Relaxed structures: In3Ga3As4Sb2

One point defect at a time was put into In3Ga3As4Sb2: As vacancy (site 3 of 4); In vacancy (site 3 of 3). The perfect cell has 24 atoms. Its lattice was held, and the atoms relaxed.

In3Ga3As4Sb2 (Pm), relaxed in r2SCAN (our DFT code):
{"group": "Pm", "cell": {"a": 7.403, "b": 4.267, "c": 10.505, "beta": 90.05}, "sites": [["As", "1a", 0.18, 0, 0.6707], ["As", "1a", 0.5013, 0, 0.984], ["As", "1a", 0.8288, 0, 0.3394], ["As", "1b", 0.6528, 0.5, 0.6754], ["Ga", "1a", 0.1813, 0, 0.9057], ["Ga", "1b", 0.336, 0.5, 0.5999], ["Ga", "1b", 0.6547, 0.5, 0.9087], ["In", "1a", 0.5081, 0, 0.2369], ["In", "1a", 0.8315, 0, 0.592], ["In", "1b", 0.99, 0.5, 0.2527], ["Sb", "1b", 0.0003, 0.5, 0.9855], ["Sb", "1b", 0.3352, 0.5, 0.3491]]}

In3Ga3As4Sb2 (Pm), relaxed in PBEsol (our DFT code):
{"group": "Pm", "cell": {"a": 7.375, "b": 4.254, "c": 10.465, "beta": 90.02}, "sites": [["As", "1a", 0.653, 0, 0.6753], ["As", "1b", 0.1796, 0.5, 0.6705], ["As", "1b", 0.5016, 0.5, 0.9839], ["As", "1b", 0.8288, 0.5, 0.3393], ["Ga", "1a", 0.3355, 0, 0.5999], ["Ga", "1a", 0.6549, 0, 0.9092], ["Ga", "1b", 0.1813, 0.5, 0.9061], ["In", "1a", 0.9901, 0, 0.2526], ["In", "1b", 0.508, 0.5, 0.2367], ["In", "1b", 0.8315, 0.5, 0.592], ["Sb", "1a", 0.0004, 0, 0.9856], ["Sb", "1a", 0.3354, 0, 0.349]]}

In3Ga3As4Sb2 (Pm), relaxed in BEEF-vdW (VASP):
{"group": "Pm", "cell": {"a": 7.552, "b": 4.357, "c": 10.709, "beta": 90.04}, "sites": [["As", "1a", 0.6532, 0, 0.6751], ["As", "1b", 0.1797, 0.5, 0.6711], ["As", "1b", 0.5013, 0.5, 0.9841], ["As", "1b", 0.8288, 0.5, 0.3387], ["Ga", "1a", 0.336, 0, 0.5997], ["Ga", "1a", 0.6553, 0, 0.9085], ["Ga", "1b", 0.1809, 0.5, 0.9064], ["In", "1a", 0.9902, 0, 0.2529], ["In", "1b", 0.5076, 0.5, 0.2374], ["In", "1b", 0.8315, 0.5, 0.5916], ["Sb", "1a", 0.0005, 0, 0.9858], ["Sb", "1a", 0.3351, 0, 0.3486]]}

In3Ga3As4Sb2 (Pm), relaxed in r2SCAN+D3(BJ)-ATM (our DFT code):
{"group": "Pm", "cell": {"a": 7.373, "b": 4.249, "c": 10.465, "beta": 90.05}, "sites": [["As", "1a", 0.6528, 0, 0.6754], ["As", "1b", 0.18, 0.5, 0.6706], ["As", "1b", 0.5014, 0.5, 0.9838], ["As", "1b", 0.8287, 0.5, 0.3396], ["Ga", "1a", 0.3359, 0, 0.6], ["Ga", "1a", 0.6547, 0, 0.9087], ["Ga", "1b", 0.1814, 0.5, 0.9057], ["In", "1a", 0.9899, 0, 0.2526], ["In", "1b", 0.508, 0.5, 0.2366], ["In", "1b", 0.8317, 0.5, 0.5921], ["Sb", "1a", 0.0003, 0, 0.9854], ["Sb", "1a", 0.3352, 0, 0.3493]]}

In3Ga3As4Sb2 (Pm), relaxed in HSE06 (our DFT code):
{"group": "Pm", "cell": {"a": 7.384, "b": 4.279, "c": 10.475, "beta": 90.0}, "sites": [["As", "1a", 0.6538, 0, 0.6747], ["As", "1b", 0.1798, 0.5, 0.6703], ["As", "1b", 0.5018, 0.5, 0.9846], ["As", "1b", 0.8292, 0.5, 0.339], ["Ga", "1a", 0.336, 0, 0.5982], ["Ga", "1a", 0.6551, 0, 0.9092], ["Ga", "1b", 0.1805, 0.5, 0.9067], ["In", "1a", 0.9893, 0, 0.2538], ["In", "1b", 0.5066, 0.5, 0.2384], ["In", "1b", 0.8314, 0.5, 0.5914], ["Sb", "1a", 0.0007, 0, 0.9864], ["Sb", "1a", 0.3357, 0, 0.3473]]}

In3Ga3As4Sb2 (Pm), relaxed in LDA (CP2K):
{"group": "Pm", "cell": {"a": 7.322, "b": 4.225, "c": 10.389, "beta": 90.01}, "sites": [["As", "1a", 0.653, 0, 0.3247], ["As", "1b", 0.1797, 0.5, 0.3295], ["As", "1b", 0.5013, 0.5, 0.016], ["As", "1b", 0.8289, 0.5, 0.6609], ["Ga", "1a", 0.3355, 0, 0.4006], ["Ga", "1a", 0.6553, 0, 0.0906], ["Ga", "1b", 0.1806, 0.5, 0.0936], ["In", "1a", 0.9906, 0, 0.7476], ["In", "1b", 0.5076, 0.5, 0.7629], ["In", "1b", 0.8318, 0.5, 0.408], ["Sb", "1a", 0.0004, 0, 0.0144], ["Sb", "1a", 0.3354, 0, 0.6513]]}

A neutral As vacancy (site 3 of 4) in In3Ga3As4Sb2 (Pm), 24-atom cell, relaxed in r2SCAN (our DFT code):
23
Lattice="0 -8.5347 0 7.4034 -4.2674 0.0031 0.0044 4.2674 10.5053" pbc="T T T"
In 3.218 -6.401 2.522
In 3.759 -2.134 2.552
In 0.289 -4.423 2.759
In 0.289 0.156 2.759
Sb 4.984 -8.424 3.601
Sb 4.984 -4.378 3.601
As 1.346 -2.134 3.565
Ga 4.904 -8.521 6.247
In 1.135 -6.401 6.155
Ga 4.904 -4.281 6.247
In 1.251 -2.134 6.211
As 6.072 -6.401 7.044
As 2.549 -4.299 7.034
As 2.549 0.032 7.034
As 6.003 -2.134 7.068
Ga 6.067 -6.401 9.514
Ga 2.548 -4.3 9.514
Ga 2.548 0.033 9.514
Ga 6.053 -2.134 9.615
As 3.641 -2.134 10.319
As 3.706 -6.401 10.358
Sb 0.016 -4.248 10.406
Sb 0.016 -0.019 10.406

A neutral As vacancy (site 3 of 4) in In3Ga3As4Sb2 (Pm), 24-atom cell, relaxed in PBEsol (our DFT code):
23
Lattice="0 -8.5089 0 7.3751 -4.2544 0.0012 0.0016 4.2544 10.4651" pbc="T T T"
In 3.206 -6.382 2.447
In 3.708 -2.127 2.555
In 0.393 -4.553 2.849
In 0.393 0.298 2.849
As 1.286 -2.127 3.527
Sb 5.015 -8.383 3.594
Sb 5.015 -4.38 3.594
In 1.059 -6.382 5.906
Ga 4.856 -8.493 6.249
Ga 4.856 -4.27 6.249
In 1.266 -2.127 6.169
As 6.058 -6.382 7.02
As 2.488 -4.332 6.973
As 5.975 -2.127 7.05
As 2.488 0.078 6.973
Ga 6.047 -6.382 9.489
Ga 2.509 -4.307 9.458
Ga 2.509 0.052 9.458
Ga 6.05 -2.127 9.613
As 3.617 -2.127 10.214
As 3.687 -6.382 10.325
Sb 0.016 -4.221 10.438
Sb 0.016 -0.034 10.438

A neutral As vacancy (site 3 of 4) in In3Ga3As4Sb2 (Pm), 24-atom cell, relaxed in BEEF-vdW (VASP):
23
Lattice="0 -8.7137 0 7.5523 -4.3568 0.0024 0.0033 4.3568 10.7091" pbc="T T T"
In 3.262 -6.535 2.578
In 3.849 -2.178 2.62
In 0.274 -4.494 2.79
In 0.274 0.137 2.79
As 1.378 -2.178 3.625
Sb 5.078 -8.586 3.659
Sb 5.078 -4.485 3.659
In 1.271 -2.178 6.323
Ga 5.01 -8.694 6.352
In 1.178 -6.535 6.352
Ga 5.01 -4.376 6.352
As 6.194 -6.535 7.177
As 2.613 -4.372 7.179
As 6.118 -2.178 7.197
As 2.613 0.015 7.179
Ga 6.184 -6.535 9.696
Ga 2.6 -4.39 9.71
Ga 2.6 0.033 9.71
Ga 6.177 -2.178 9.798
As 3.716 -2.178 10.525
As 3.782 -6.535 10.572
Sb 0.011 -4.337 10.591
Sb 0.011 -0.02 10.591

A neutral As vacancy (site 3 of 4) in In3Ga3As4Sb2 (Pm), 24-atom cell, relaxed in r2SCAN+D3(BJ)-ATM (our DFT code):
23
Lattice="0 -8.4981 0 7.3726 -4.2491 0.003 0.0043 4.2491 10.4653" pbc="T T T"
In 3.233 -6.374 2.497
In 3.74 -2.125 2.543
In 0.302 -4.429 2.77
In 0.302 0.18 2.77
Sb 4.969 -8.391 3.594
Sb 4.969 -4.356 3.594
As 1.336 -2.125 3.555
In 1.113 -6.374 6.051
Ga 4.876 -8.486 6.234
Ga 4.876 -4.261 6.234
In 1.25 -2.125 6.193
As 6.046 -6.374 7.019
As 2.525 -4.297 6.999
As 5.98 -2.125 7.044
As 2.525 0.048 6.999
Ga 6.041 -6.374 9.48
Ga 2.531 -4.289 9.472
Ga 2.531 0.04 9.472
Ga 6.035 -2.125 9.587
As 3.689 -6.374 10.32
As 3.623 -2.125 10.263
Sb 0.017 -4.226 10.383
Sb 0.017 -0.023 10.383

A neutral As vacancy (site 3 of 4) in In3Ga3As4Sb2 (Pm), 24-atom cell, relaxed in HSE06 (VASP):
23
Lattice="0 -8.5512 0 7.381 -4.2756 0.0004 0.0006 4.2756 10.4719" pbc="T T T"
In 3.071 -6.413 2.602
In 3.761 -2.138 2.554
In 0.301 -4.455 2.699
In 0.301 0.18 2.699
Sb 4.972 -8.415 3.515
Sb 4.972 -4.412 3.515
As 1.323 -2.138 3.487
Ga 4.922 -8.513 6.147
Ga 4.922 -4.314 6.147
In 1.212 -2.138 6.114
In 1.171 -6.413 6.581
As 6.055 -6.413 6.997
As 2.577 -4.246 7.014
As 5.952 -2.138 7.033
As 2.577 -0.03 7.014
Ga 6.041 -6.413 9.469
Ga 2.554 -4.28 9.501
Ga 2.554 0.004 9.501
Ga 6 -2.138 9.585
As 3.689 -6.413 10.32
Sb 0.004 -4.262 10.336
Sb 0.004 -0.013 10.336
As 3.617 -2.138 10.361

A neutral As vacancy (site 3 of 4) in In3Ga3As4Sb2 (Pm), 24-atom cell, relaxed in LDA (CP2K):
23
Lattice="0 -8.4497 0 7.3218 -4.2248 -0.0003 -0.0005 4.2248 10.3888" pbc="T T T"
In 3.191 -6.337 2.475
In 3.731 -2.112 2.543
In 0.305 -4.412 2.758
In 0.305 0.187 2.758
As 1.333 -2.112 3.526
Sb 4.937 -8.329 3.56
Sb 4.937 -4.346 3.56
In 1.09 -6.337 5.955
In 1.243 -2.112 6.149
Ga 4.837 -8.439 6.184
Ga 4.837 -4.235 6.184
As 2.495 -4.283 6.938
As 2.495 0.058 6.938
As 6.004 -6.337 6.963
As 5.937 -2.112 6.992
Ga 5.999 -6.337 9.414
Ga 2.505 -4.272 9.402
Ga 2.505 0.047 9.402
Ga 5.996 -2.112 9.53
As 3.587 -2.112 10.18
As 3.662 -6.337 10.258
Sb 0.013 -4.198 10.315
Sb 0.013 -0.027 10.315

A neutral In vacancy (site 3 of 3) in In3Ga3As4Sb2 (Pm), 24-atom cell, relaxed in r2SCAN (our DFT code):
23
Lattice="0 -8.5347 0 7.4034 -4.2674 0.0031 0.0044 4.2674 10.5053" pbc="T T T"
In 3.731 -2.134 2.561
In 0.037 -4.306 2.736
In 0.037 0.039 2.736
As 1.47 -6.401 3.527
Sb 4.728 -8.082 3.551
Sb 4.728 -4.72 3.551
As 1.284 -2.134 3.577
Ga 4.911 -8.485 6.215
In 1.225 -6.401 6.173
Ga 4.911 -4.317 6.215
In 1.283 -2.134 6.238
As 6.034 -2.134 6.951
As 6.102 -6.401 7.069
As 2.586 -4.291 7.109
As 2.586 0.023 7.109
Ga 5.994 -2.134 9.479
Ga 6.067 -6.401 9.55
Ga 2.618 -4.207 9.588
Ga 2.618 -0.06 9.588
As 3.709 -6.401 10.371
Sb 0.027 -4.293 10.372
Sb 0.027 0.026 10.372
As 3.743 -2.134 10.481

A neutral In vacancy (site 3 of 3) in In3Ga3As4Sb2 (Pm), 24-atom cell, relaxed in PBEsol (our DFT code):
23
Lattice="0 -8.5089 0 7.3751 -4.2544 0.0012 0.0016 4.2544 10.4651" pbc="T T T"
As 3.741 -6.382 0.046
In 3.718 -2.127 2.559
In 0.024 -4.315 2.736
In 0.024 0.061 2.736
Sb 4.666 -8.023 3.501
As 1.541 -6.382 3.501
Sb 4.666 -4.741 3.501
As 1.26 -2.127 3.56
In 1.225 -6.382 6.143
Ga 4.89 -8.458 6.165
Ga 4.89 -4.305 6.165
In 1.277 -2.127 6.215
As 6.01 -2.127 6.906
As 6.076 -6.382 7.03
As 2.577 -4.276 7.09
As 2.577 0.022 7.09
Ga 5.967 -2.127 9.434
Ga 6.043 -6.382 9.514
Ga 2.616 -4.182 9.572
Ga 2.616 -0.072 9.572
As 3.688 -6.382 10.336
Sb 0.027 -4.283 10.337
Sb 0.027 0.028 10.337

A neutral In vacancy (site 3 of 3) in In3Ga3As4Sb2 (Pm), 24-atom cell, relaxed in BEEF-vdW (VASP):
23
Lattice="0 -8.7137 0 7.5523 -4.3568 0.0024 0.0033 4.3568 10.7091" pbc="T T T"
As 3.823 -6.535 0.013
In 3.809 -2.178 2.611
In 0.035 -4.405 2.793
In 0.035 0.048 2.793
Sb 4.809 -8.241 3.604
As 1.53 -6.535 3.59
Sb 4.809 -4.83 3.604
As 1.304 -2.178 3.638
Ga 5.008 -8.66 6.328
In 1.253 -6.535 6.291
Ga 5.008 -4.41 6.328
In 1.311 -2.178 6.354
As 6.155 -2.178 7.078
As 6.228 -6.535 7.202
As 2.637 -4.377 7.252
As 2.637 0.021 7.252
Ga 6.189 -6.535 9.735
Ga 6.112 -2.178 9.656
Ga 2.667 -4.289 9.788
Ga 2.667 -0.068 9.788
As 3.78 -6.535 10.57
Sb 0.023 -4.384 10.574
Sb 0.023 0.028 10.574

A neutral In vacancy (site 3 of 3) in In3Ga3As4Sb2 (Pm), 24-atom cell, relaxed in r2SCAN+D3(BJ)-ATM (our DFT code):
23
Lattice="0 -8.4981 0 7.3726 -4.2491 0.003 0.0043 4.2491 10.4653" pbc="T T T"
In 3.716 -2.125 2.552
In 0.036 -4.294 2.727
In 0.036 0.045 2.727
Sb 4.698 -8.038 3.527
As 1.489 -6.374 3.509
Sb 4.698 -4.709 3.527
As 1.275 -2.125 3.566
In 1.22 -6.374 6.147
Ga 4.889 -8.447 6.185
Ga 4.889 -4.3 6.185
In 1.277 -2.125 6.218
As 6.007 -2.125 6.917
As 6.076 -6.374 7.04
As 2.576 -4.272 7.087
As 2.576 0.023 7.087
Ga 5.966 -2.125 9.441
Ga 6.042 -6.374 9.514
Ga 2.61 -4.186 9.56
Ga 2.61 -0.063 9.56
As 3.692 -6.374 10.333
Sb 0.027 -4.276 10.332
Sb 0.027 0.027 10.332
As 3.73 -2.125 10.463

A neutral In vacancy (site 3 of 3) in In3Ga3As4Sb2 (Pm), 24-atom cell, relaxed in LDA (CP2K):
23
Lattice="0 -8.4497 0 7.3218 -4.2248 -0.0003 -0.0005 4.2248 10.3888" pbc="T T T"
As 3.714 -6.337 0.049
In 3.688 -2.112 2.544
In 0.024 -4.288 2.711
In 0.024 0.064 2.711
Sb 4.638 -7.99 3.472
As 1.541 -6.337 3.47
Sb 4.638 -4.685 3.472
As 1.246 -2.112 3.531
Ga 4.852 -8.405 6.115
In 1.214 -6.337 6.095
Ga 4.852 -4.269 6.115
In 1.26 -2.112 6.169
As 5.967 -2.112 6.863
As 6.025 -6.337 6.974
As 2.556 -4.245 7.038
As 2.556 0.02 7.038
Ga 6 -6.337 9.442
Ga 5.932 -2.112 9.374
Ga 2.589 -4.156 9.505
Ga 2.589 -0.069 9.505
As 3.659 -6.337 10.262
Sb 0.023 -4.249 10.263
Sb 0.023 0.024 10.263
